Relaxed structures: Cu2CdSiS4

In Cu2CdSiS4, one Si atom in 4 was replaced by Ga, Ge or Sb. All runs used one cell of 32 atoms, in which the atoms and the lattice relaxed.

Cu2CdSiS4 (Pmn21), relaxed in r2SCAN0 (our DFT code):
{"group": "Pmn2_1", "cell": {"a": 7.614, "b": 6.472, "c": 6.245}, "sites": [["Cd", "2a", 0, 0.347, 0.4956], ["Cu", "4b", 0.2479, 0.1755, 0], ["S", "2a", 0, 0.3636, 0.9015], ["S", "2a", 0, 0.705, 0.3336], ["S", "4b", 0.2232, 0.8378, 0.8686], ["Si", "2a", 0, 0.6806, 0.9935]]}

Ga substituting for Si in Cu2CdSiS4 (Pmn21), 1 in 4, relaxed in r2SCAN (our DFT code):
32
Lattice="0 6.4887 6.2658 0 -6.4848 6.2617 7.6091 0.0019 6.2637" pbc="T T T"
Cd 0 -2.256 3.13
Cu 1.932 1.126 3.151
S 2.101 -1.043 3.987
S 0 1.905 4.134
Ga 0 -4.413 6.291
Cu 1.89 -1.11 6.284
Cu 5.694 -1.14 6.286
Si 0 2.082 6.282
Cd 3.845 2.229 6.295
S 0 4.165 6.832
S 0 -2.218 6.891
S 1.712 1.062 7.078
S 1.784 -5.516 7.152
S 5.825 0.971 7.154
S 3.785 -1.917 7.297
Cd 0 -2.221 9.393
Si 3.803 -2.068 9.444
Cu 1.922 1.137 9.373
Cu 5.677 1.128 9.415
Si 3.806 4.419 9.446
S 3.813 -4.147 10.01
S 3.797 2.34 10.012
S 2.111 -1.023 10.248
S 5.508 -1.041 10.251
S 0 1.9 10.293
S 5.499 5.464 10.25
Cu 1.915 -1.138 12.55
Cu 5.719 -1.108 12.548
Cd 3.764 2.231 12.559
S 5.898 1.064 13.342
S 3.824 -1.915 13.561
Cu 5.687 1.139 15.636

Ga substituting for Si in Cu2CdSiS4 (Pmn21), 1 in 4, relaxed in PBEsol (our DFT code):
32
Lattice="0 6.4378 6.2194 0 -6.4333 6.2148 7.5371 0.0022 6.2171" pbc="T T T"
Cd 0 -2.241 3.1
Cu 1.916 1.11 3.131
S 2.065 -1.022 3.967
S 0 1.885 4.084
Ga 0 -4.37 6.246
Cu 1.874 -1.092 6.232
Cu 5.639 -1.13 6.234
Si 0 2.071 6.238
Cd 3.808 2.219 6.245
S 0 -2.177 6.844
S 0 4.161 6.785
S 1.712 1.041 7.036
S 1.779 -5.483 7.107
S 5.758 0.953 7.11
S 3.748 -1.896 7.222
Cd 0 -2.209 9.324
Cu 1.905 1.119 9.3
Cu 5.621 1.113 9.348
Si 3.766 -2.057 9.375
Si 3.771 4.378 9.377
S 3.778 -4.142 9.939
S 3.759 2.293 9.942
S 2.075 -1 10.182
S 5.472 -1.02 10.184
S 0 1.883 10.202
S 5.463 5.436 10.185
Cu 5.663 -1.09 12.45
Cu 1.898 -1.128 12.451
Cd 3.729 2.222 12.462
S 5.825 1.043 13.253
S 3.789 -1.894 13.439
Cu 5.632 1.121 15.517

Ga substituting for Si in Cu2CdSiS4 (Pmn21), 1 in 4, relaxed in r2SCAN+D3(BJ) (our DFT code):
32
Lattice="0 6.4454 6.2349 0 -6.4409 6.2303 7.566 0.0022 6.2326" pbc="T T T"
Cd 0 -2.237 3.111
Cu 1.922 1.12 3.137
S 2.086 -1.033 3.971
S 0 1.89 4.112
Ga 0 -4.382 6.26
Cu 1.882 -1.102 6.25
Cu 5.662 -1.136 6.251
Si 0 2.068 6.252
Cd 3.824 2.215 6.261
S 0 4.143 6.798
S 0 -2.198 6.856
S 1.706 1.052 7.046
S 1.775 -5.481 7.119
S 5.791 0.962 7.122
S 3.764 -1.901 7.259
Cd 0 -2.205 9.345
Cu 1.913 1.129 9.324
Si 3.781 -2.054 9.397
Cu 5.644 1.122 9.37
Si 3.785 4.39 9.4
S 3.791 -4.125 9.96
S 3.775 2.319 9.963
S 2.095 -1.012 10.201
S 5.48 -1.031 10.203
S 0 1.886 10.24
S 5.471 5.431 10.203
Cu 1.904 -1.134 12.484
Cu 5.684 -1.099 12.483
Cd 3.742 2.217 12.493
S 5.86 1.055 13.279
S 3.802 -1.899 13.491
Cu 5.653 1.131 15.557

Ga substituting for Si in Cu2CdSiS4 (Pmn21), 1 in 4, relaxed in HSE06 (our DFT code):
32
Lattice="0 6.5444 6.2927 0 -6.5395 6.2876 7.6487 0.0024 6.2901" pbc="T T T"
Cd 0 -2.288 3.149
Cu 1.943 1.141 3.161
S 2.115 -1.07 3.983
S 0 1.95 4.163
Ga 0 -4.449 6.321
Cu 1.895 -1.126 6.313
Cu 5.721 -1.15 6.313
Si 0 2.107 6.306
Cd 3.862 2.25 6.333
S 0 -2.255 6.937
S 0 4.179 6.875
S 1.711 1.086 7.087
S 1.797 -5.549 7.164
S 5.852 0.993 7.166
S 3.805 -1.957 7.344
Cd 0 -2.237 9.439
Cu 1.93 1.158 9.409
Si 3.824 -2.09 9.486
Cu 5.706 1.143 9.451
Si 3.825 4.452 9.489
S 3.832 -4.158 10.07
S 3.816 2.384 10.073
S 5.533 -1.068 10.273
S 2.129 -1.047 10.272
S 0 1.934 10.347
S 5.519 5.495 10.275
Cu 1.927 -1.147 12.603
Cu 5.753 -1.123 12.603
Cd 3.787 2.253 12.623
S 5.937 1.088 13.377
S 3.844 -1.954 13.634
Cu 5.719 1.161 15.699

Ge substituting for Si in Cu2CdSiS4 (Pmn21), 1 in 4, relaxed in r2SCAN (our DFT code):
32
Lattice="0 6.4674 6.2551 0 -6.4628 6.2503 7.6328 0.0023 6.2527" pbc="T T T"
Cd 0 -2.222 3.127
Cu 1.926 1.122 3.141
S 2.111 -1.039 3.973
S 0 1.889 4.145
Ge 0 -4.391 6.289
Cu 1.9 -1.111 6.259
Cu 5.721 -1.146 6.257
Si 0 2.069 6.287
Cd 3.815 2.246 6.272
S 0 4.147 6.835
S 0 -2.226 6.88
S 1.77 -5.479 7.122
S 1.71 1.046 7.083
S 5.863 0.986 7.124
S 3.806 -1.893 7.283
Cd 0 -2.226 9.42
Si 3.816 -2.064 9.423
Cu 1.929 1.131 9.363
Cu 5.706 1.124 9.394
Si 3.817 4.401 9.425
S 3.818 -4.139 9.982
S 3.815 2.326 9.984
S 2.118 -1.026 10.224
S 5.522 -1.037 10.225
S 5.515 5.439 10.226
S 0 1.888 10.31
Cu 1.912 -1.143 12.51
Cu 5.733 -1.108 12.511
Cd 3.817 2.248 12.525
S 5.923 1.048 13.335
S 3.827 -1.89 13.535
Cu 5.703 1.133 15.616

Ge substituting for Si in Cu2CdSiS4 (Pmn21), 1 in 4, relaxed in PBEsol (our DFT code):
32
Lattice="0 6.4182 6.2078 0 -6.4136 6.203 7.5661 0.0023 6.2054" pbc="T T T"
Cd 0 -2.213 3.102
Cu 1.911 1.111 3.119
S 2.077 -1.019 3.951
S 0 1.867 4.093
Ge 0 -4.351 6.244
Cu 1.885 -1.098 6.21
Cu 5.672 -1.137 6.209
Si 0 2.058 6.241
Cd 3.784 2.235 6.223
S 0 -2.178 6.832
S 0 4.142 6.787
S 1.711 1.027 7.038
S 1.771 -5.452 7.077
S 5.795 0.964 7.079
S 3.772 -1.871 7.207
Cd 0 -2.216 9.346
Cu 1.916 1.119 9.293
Cu 5.655 1.113 9.325
Si 3.782 -2.053 9.354
Si 3.784 4.363 9.356
S 3.785 -4.134 9.909
S 3.782 2.281 9.912
S 2.084 -1.005 10.155
S 5.49 -1.016 10.156
S 0 1.866 10.211
S 5.482 5.411 10.157
Cu 1.894 -1.135 12.415
Cu 5.682 -1.096 12.416
Cd 3.782 2.238 12.428
S 5.855 1.029 13.243
S 3.794 -1.869 13.413
Cu 5.65 1.121 15.498

Ge substituting for Si in Cu2CdSiS4 (Pmn21), 1 in 4, relaxed in SG4 (VASP):
32
Lattice="0 6.4054 6.2059 0 -6.3998 6.2001 7.5653 0.0028 6.203" pbc="T T T"
Cd 0 -2.218 3.1
Cu 1.912 1.115 3.115
S 2.08 -1.017 3.947
S 0 1.85 4.102
Ge 0 -4.346 6.243
Cu 1.883 -1.102 6.204
Cu 5.673 -1.142 6.203
Si 0 2.05 6.241
Cd 3.782 2.243 6.222
S 0 -2.183 6.827
S 0 4.127 6.78
S 1.707 1.025 7.033
S 1.767 -5.438 7.07
S 5.798 0.964 7.073
S 3.772 -1.852 7.215
Cd 0 -2.22 9.345
Cu 1.92 1.123 9.286
Cu 5.653 1.118 9.318
Si 3.782 -2.044 9.352
Si 3.783 4.359 9.355
S 3.784 -4.117 9.902
S 3.782 2.285 9.905
S 2.088 -1.003 10.149
S 5.486 -1.014 10.15
S 0 1.849 10.219
S 5.478 5.4 10.152
Cu 1.892 -1.14 12.406
Cu 5.682 -1.099 12.407
Cd 3.783 2.245 12.425
S 5.858 1.028 13.236
S 3.793 -1.849 13.418
Cu 5.645 1.126 15.489

Ge substituting for Si in Cu2CdSiS4 (Pmn21), 1 in 4, relaxed in r2SCAN+D3(BJ) (our DFT code):
32
Lattice="0 6.4232 6.2241 0 -6.4185 6.2191 7.5907 0.0024 6.2216" pbc="T T T"
Cd 0 -2.204 3.11
Cu 1.916 1.117 3.125
S 2.097 -1.029 3.956
S 0 1.872 4.122
Cu 1.891 -1.105 6.225
Cu 5.691 -1.141 6.224
Cd 3.795 2.229 6.239
Ge 0 -4.36 6.258
Si 0 2.054 6.256
S 0 -2.205 6.846
S 0 4.124 6.802
S 1.762 -5.444 7.089
S 1.704 1.036 7.051
S 5.829 0.977 7.091
S 3.786 -1.876 7.244
Cu 1.921 1.124 9.316
Cu 5.675 1.119 9.347
Cd 0 -2.209 9.372
Si 3.795 -2.05 9.376
Si 3.796 4.371 9.379
S 3.797 -4.117 9.932
S 3.794 2.304 9.935
S 2.103 -1.016 10.175
S 5.494 -1.026 10.178
S 5.487 5.405 10.178
S 0 1.873 10.258
Cu 1.9 -1.139 12.446
Cu 5.7 -1.102 12.447
Cd 3.796 2.232 12.461
S 5.887 1.039 13.273
S 3.805 -1.874 13.466
Cu 5.67 1.127 15.538

Ge substituting for Si in Cu2CdSiS4 (Pmn21), 1 in 4, relaxed in r2SCAN0 (our DFT code):
32
Lattice="0 6.4938 6.2583 0 -6.4894 6.2537 7.6365 0.0022 6.256" pbc="T T T"
Cd 0 -2.234 3.137
Cu 1.93 1.135 3.144
S 2.116 -1.058 3.952
S 0 1.919 4.162
Ge 0 -4.41 6.292
Cu 5.729 -1.154 6.258
Cu 1.901 -1.124 6.258
Si 0 2.078 6.29
Cd 3.81 2.257 6.286
S 0 -2.281 6.898
S 0 4.134 6.857
S 1.762 -5.477 7.101
S 5.875 1.014 7.103
S 1.703 1.062 7.069
S 3.81 -1.921 7.301
Cd 0 -2.236 9.434
Si 3.819 -2.074 9.427
Cu 1.936 1.139 9.372
Cu 5.706 1.138 9.4
Si 3.818 4.418 9.429
S 3.82 -4.125 10.005
S 3.816 2.366 10.008
S 5.521 -1.056 10.208
S 2.123 -1.047 10.208
S 5.513 5.444 10.21
S 0 1.919 10.343
Cu 1.907 -1.152 12.514
Cu 5.736 -1.122 12.514
Cd 3.826 2.259 12.542
S 5.934 1.065 13.325
S 3.826 -1.919 13.557
Cu 5.7 1.141 15.628

Ge substituting for Si in Cu2CdSiS4 (Pmn21), 1 in 4, relaxed in HSE06 (our DFT code):
32
Lattice="0 6.5321 6.2859 0 -6.5267 6.2803 7.6672 0.0027 6.2831" pbc="T T T"
Cd 0 -2.256 3.149
Cu 1.938 1.138 3.16
S 2.123 -1.066 3.969
S 0 1.932 4.179
Ge 0 -4.434 6.32
Cu 5.75 -1.16 6.288
Cu 1.908 -1.126 6.288
Si 0 2.093 6.317
Cd 3.827 2.278 6.312
S 0 -2.288 6.93
S 0 4.158 6.886
S 1.774 -5.511 7.132
S 5.893 1.018 7.135
S 1.711 1.072 7.096
S 3.825 -1.932 7.333
Cu 1.943 1.145 9.412
Cu 5.729 1.141 9.443
Cd 0 -2.254 9.474
Si 3.834 -2.087 9.469
Si 3.834 4.443 9.472
S 3.835 -4.148 10.047
S 3.832 2.381 10.05
S 2.131 -1.053 10.251
S 5.544 -1.063 10.252
S 5.536 5.476 10.254
S 0 1.929 10.382
Cu 1.917 -1.157 12.571
Cu 5.76 -1.123 12.571
Cd 3.84 2.281 12.595
S 5.956 1.074 13.38
S 3.843 -1.929 13.616
Cu 5.724 1.147 15.695

Sb substituting for Si in Cu2CdSiS4 (Pmn21), 1 in 4, spin-polarized, relaxed in r2SCAN (our DFT code):
32
Lattice="0 6.5637 6.3577 0 -6.4942 6.2854 7.6616 0.0347 6.3216" pbc="T T T"
Cd 0 -2.276 3.06
Cu 1.948 1.096 3.242
S 2.084 -1.095 4.026
S 0 1.949 4.181
Sb 0 -4.294 6.287
Cu 5.689 -1.138 6.34
Cu 1.917 -1.046 6.327
Si 0 2.139 6.328
Cd 3.868 2.32 6.351
S 0 4.232 6.86
S 1.743 1.139 7.091
S 0 -1.905 7.152
S 1.88 -5.592 7.266
S 5.781 0.937 7.302
S 3.791 -1.904 7.385
Cu 1.993 1.163 9.37
Si 3.842 -2.058 9.534
Cu 5.714 1.13 9.564
Si 3.819 4.471 9.571
Cd 0 -2.123 9.654
S 3.838 -4.139 10.089
S 0 1.863 10.125
S 3.824 2.39 10.125
S 5.577 -1.06 10.347
S 2.189 -0.968 10.36
S 5.473 5.561 10.396
Cu 5.745 -1.012 12.648
Cu 1.972 -1.103 12.662
Cd 3.794 2.354 12.672
S 5.918 1.174 13.413
S 3.87 -1.869 13.707
Cu 5.668 1.198 15.691

Sb substituting for Si in Cu2CdSiS4 (Pmn21), 1 in 4, spin-polarized, relaxed in PBEsol (our DFT code):
32
Lattice="0 6.5052 6.2857 0 -6.4604 6.239 7.6004 0.0224 6.2623" pbc="T T T"
Cd 0 -2.245 3.048
Cu 1.937 1.087 3.213
S 2.064 -1.068 3.997
S 0 1.918 4.118
Sb 0 -4.293 6.261
Cu 5.651 -1.157 6.275
Cu 1.913 -1.046 6.266
Si 0 2.114 6.275
Cd 3.834 2.288 6.283
S 0 4.214 6.799
S 1.742 1.103 7.043
S 0 -1.89 7.053
S 1.901 -5.594 7.217
S 5.699 0.889 7.24
S 3.76 -1.901 7.291
Cu 1.974 1.137 9.3
Si 3.806 -2.061 9.446
Cd 0 -2.148 9.534
Cu 5.664 1.11 9.475
Si 3.795 4.422 9.469
S 3.808 -4.149 10.001
S 0 1.861 10.037
S 3.793 2.334 10.025
S 2.142 -0.967 10.265
S 5.537 -1.046 10.26
S 5.458 5.516 10.289
Cu 1.949 -1.134 12.537
Cu 5.688 -1.023 12.529
Cd 3.766 2.31 12.545
S 5.859 1.126 13.305
S 3.841 -1.879 13.553
Cu 5.626 1.159 15.562

Sb substituting for Si in Cu2CdSiS4 (Pmn21), 1 in 4, spin-polarized, relaxed in r2SCAN+D3(BJ) (our DFT code):
32
Lattice="0 6.5203 6.3396 0 -6.4328 6.2484 7.6173 0.0437 6.294" pbc="T T T"
Cd 0 -2.272 3.036
Cu 1.931 1.091 3.23
S 2.06 -1.087 4.009
S 0 1.934 4.165
Sb 0 -4.222 6.239
Cu 5.66 -1.113 6.311
Cu 1.906 -1.037 6.292
Si 0 2.13 6.304
Cd 3.854 2.316 6.324
S 0 4.215 6.833
S 0 -1.868 7.147
S 1.742 1.137 7.059
S 1.853 -5.525 7.226
S 5.764 0.951 7.272
S 3.773 -1.869 7.351
Cu 1.995 1.165 9.321
Si 3.824 -2.03 9.491
Cu 5.686 1.134 9.524
Si 3.794 4.447 9.537
Cd 0 -2.082 9.636
S 3.812 -4.104 10.039
S 0 1.831 10.072
S 3.806 2.373 10.085
S 5.557 -1.044 10.303
S 2.183 -0.94 10.321
S 5.434 5.536 10.366
Cu 1.957 -1.069 12.605
Cu 5.712 -0.993 12.586
Cd 3.763 2.36 12.618
S 5.876 1.181 13.353
S 3.845 -1.825 13.645
Cu 5.623 1.209 15.615

Sb substituting for Si in Cu2CdSiS4 (Pmn21), 1 in 4, spin-polarized, relaxed in r2SCAN0 (our DFT code):
32
Lattice="0 6.5895 6.3783 0 -6.4951 6.2802 7.666 0.0472 6.3292" pbc="T T T"
Cd 0 -2.305 3.059
Cu 1.942 1.12 3.249
S 2.078 -1.114 3.998
S 0 1.99 4.209
Sb 0 -4.279 6.274
Cu 5.699 -1.126 6.342
Cu 1.915 -1.048 6.321
Si 0 2.155 6.34
Cd 3.843 2.348 6.376
S 0 4.225 6.891
S 1.731 1.159 7.09
S 1.854 -5.539 7.224
S 0 -1.945 7.191
S 5.812 1.003 7.273
S 3.8 -1.904 7.408
Cu 2.016 1.18 9.387
Si 3.851 -2.047 9.542
Cu 5.724 1.167 9.578
Si 3.815 4.495 9.591
Cd 0 -2.094 9.69
S 3.838 -4.103 10.115
S 0 1.874 10.166
S 3.828 2.439 10.164
S 5.588 -1.066 10.327
S 2.205 -0.969 10.356
S 5.461 5.573 10.405
Cu 1.967 -1.079 12.671
Cu 5.751 -1.001 12.65
Cd 3.823 2.395 12.705
S 5.935 1.206 13.419
S 3.866 -1.857 13.738
Cu 5.65 1.227 15.717

Sb substituting for Si in Cu2CdSiS4 (Pmn21), 1 in 4, spin-polarized, relaxed in HSE06 (our DFT code):
32
Lattice="0 6.6221 6.3713 0 -6.5654 6.3127 7.7048 0.0283 6.342" pbc="T T T"
Cd 0 -2.298 3.086
Cu 1.963 1.124 3.252
S 2.106 -1.116 4.008
S 0 1.994 4.205
Sb 0 -4.374 6.336
Cu 1.932 -1.067 6.342
Si 0 2.156 6.35
Cu 5.725 -1.174 6.354
Cd 3.854 2.338 6.383
S 0 4.235 6.9
S 1.732 1.149 7.11
S 0 -1.989 7.154
S 1.904 -5.636 7.259
S 5.801 0.958 7.289
S 3.813 -1.953 7.421
Cu 2.006 1.169 9.424
Si 3.863 -2.087 9.565
Cu 5.742 1.152 9.594
Si 3.842 4.506 9.594
Cd 0 -2.164 9.668
S 3.861 -4.152 10.147
S 0 1.917 10.215
S 3.844 2.441 10.176
S 5.599 -1.088 10.35
S 2.196 -1.009 10.367
S 5.508 5.585 10.397
Cu 1.98 -1.146 12.696
Cu 5.772 -1.038 12.684
Cd 3.851 2.367 12.725
S 5.973 1.177 13.452
S 3.892 -1.925 13.763
Cu 5.699 1.198 15.766
